Relaxed structures: HfTiCo2B6

Hydrostatic pressure was applied to HfTiCo2B6. The atoms and the lattice relaxed at each pressure.

HfTiCo2B6 (C2/m), relaxed in r2SCAN:
{"group": "C2/m", "cell": {"a": 17.597, "b": 3.218, "c": 6.103, "beta": 90.01}, "sites": [["B", "4i", 0.0249, 0.5, 0.1208], ["B", "4i", 0.0263, 0.5, 0.6302], ["B", "4i", 0.1293, 0.5, 0.1205], ["B", "4i", 0.1294, 0.5, 0.6293], ["B", "4i", 0.1812, 0.5, 0.8752], ["B", "4i", 0.1824, 0.5, 0.3747], ["Co", "4i", 0.2051, 0, 0.1207], ["Co", "4i", 0.2054, 0, 0.6294], ["Hf", "4i", 0.0771, 0, 0.3742], ["Ti", "4i", 0.0765, 0, 0.8757]]}

HfTiCo2B6 (C2/m), relaxed in PBEsol:
{"group": "C2/m", "cell": {"a": 17.568, "b": 3.191, "c": 6.085, "beta": 90.01}, "sites": [["B", "4i", 0.025, 0.5, 0.1208], ["B", "4i", 0.0263, 0.5, 0.6302], ["B", "4i", 0.1291, 0.5, 0.1205], ["B", "4i", 0.1292, 0.5, 0.6294], ["B", "4i", 0.1812, 0.5, 0.8753], ["B", "4i", 0.1823, 0.5, 0.3747], ["Co", "4i", 0.2049, 0, 0.1206], ["Co", "4i", 0.2051, 0, 0.6295], ["Hf", "4i", 0.077, 0, 0.3742], ["Ti", "4i", 0.0764, 0, 0.8757]]}

HfTiCo2B6 (C2/m), at 2.5 GPa, relaxed in r2SCAN:
{"group": "C2/m", "cell": {"a": 17.553, "b": 3.206, "c": 6.085, "beta": 90.01}, "sites": [["B", "4i", 0.0249, 0.5, 0.1208], ["B", "4i", 0.0263, 0.5, 0.6302], ["B", "4i", 0.1293, 0.5, 0.1205], ["B", "4i", 0.1293, 0.5, 0.6294], ["B", "4i", 0.1812, 0.5, 0.8752], ["B", "4i", 0.1824, 0.5, 0.3747], ["Co", "4i", 0.2052, 0, 0.1208], ["Co", "4i", 0.2054, 0, 0.6293], ["Hf", "4i", 0.0771, 0, 0.3743], ["Ti", "4i", 0.0765, 0, 0.8757]]}

HfTiCo2B6 (C2/m), at 2.5 GPa, relaxed in PBEsol:
{"group": "C2/m", "cell": {"a": 17.525, "b": 3.18, "c": 6.067, "beta": 90.01}, "sites": [["B", "4i", 0.025, 0.5, 0.1208], ["B", "4i", 0.0263, 0.5, 0.6303], ["B", "4i", 0.129, 0.5, 0.1204], ["B", "4i", 0.1291, 0.5, 0.6295], ["B", "4i", 0.1813, 0.5, 0.8753], ["B", "4i", 0.1823, 0.5, 0.3747], ["Co", "4i", 0.2049, 0, 0.1207], ["Co", "4i", 0.2052, 0, 0.6294], ["Hf", "4i", 0.077, 0, 0.3743], ["Ti", "4i", 0.0764, 0, 0.8757]]}

HfTiCo2B6 (C2/m), at 5 GPa, relaxed in r2SCAN:
{"group": "C2/m", "cell": {"a": 17.509, "b": 3.195, "c": 6.068, "beta": 90.01}, "sites": [["B", "4i", 0.0249, 0.5, 0.1207], ["B", "4i", 0.0263, 0.5, 0.6303], ["B", "4i", 0.1292, 0.5, 0.1205], ["B", "4i", 0.1293, 0.5, 0.6294], ["B", "4i", 0.1813, 0.5, 0.8752], ["B", "4i", 0.1824, 0.5, 0.3747], ["Co", "4i", 0.2052, 0, 0.1208], ["Co", "4i", 0.2054, 0, 0.6293], ["Hf", "4i", 0.0771, 0, 0.3743], ["Ti", "4i", 0.0765, 0, 0.8757]]}

HfTiCo2B6 (C2/m), at 5 GPa, relaxed in PBEsol:
{"group": "C2/m", "cell": {"a": 17.482, "b": 3.17, "c": 6.05, "beta": 90.01}, "sites": [["B", "4i", 0.025, 0.5, 0.1207], ["B", "4i", 0.0263, 0.5, 0.6303], ["B", "4i", 0.129, 0.5, 0.1204], ["B", "4i", 0.1291, 0.5, 0.6295], ["B", "4i", 0.1813, 0.5, 0.8753], ["B", "4i", 0.1824, 0.5, 0.3747], ["Co", "4i", 0.205, 0, 0.1207], ["Co", "4i", 0.2052, 0, 0.6294], ["Hf", "4i", 0.0769, 0, 0.3743], ["Ti", "4i", 0.0763, 0, 0.8757]]}

HfTiCo2B6 (C2/m), at 10 GPa, relaxed in r2SCAN:
{"group": "C2/m", "cell": {"a": 17.427, "b": 3.174, "c": 6.035, "beta": 90.01}, "sites": [["B", "4i", 0.0249, 0.5, 0.1207], ["B", "4i", 0.0263, 0.5, 0.6303], ["B", "4i", 0.1292, 0.5, 0.1204], ["B", "4i", 0.1292, 0.5, 0.6295], ["B", "4i", 0.1813, 0.5, 0.8752], ["B", "4i", 0.1824, 0.5, 0.3747], ["Co", "4i", 0.2052, 0, 0.1208], ["Co", "4i", 0.2054, 0, 0.6293], ["Hf", "4i", 0.0771, 0, 0.3743], ["Ti", "4i", 0.0764, 0, 0.8757]]}

HfTiCo2B6 (C2/m), at 10 GPa, relaxed in PBEsol:
{"group": "C2/m", "cell": {"a": 17.401, "b": 3.149, "c": 6.018, "beta": 90.01}, "sites": [["B", "4i", 0.025, 0.5, 0.1207], ["B", "4i", 0.0263, 0.5, 0.6304], ["B", "4i", 0.1289, 0.5, 0.1203], ["B", "4i", 0.129, 0.5, 0.6296], ["B", "4i", 0.1813, 0.5, 0.8753], ["B", "4i", 0.1824, 0.5, 0.3747], ["Co", "4i", 0.205, 0, 0.1207], ["Co", "4i", 0.2052, 0, 0.6293], ["Hf", "4i", 0.0769, 0, 0.3743], ["Ti", "4i", 0.0763, 0, 0.8757]]}
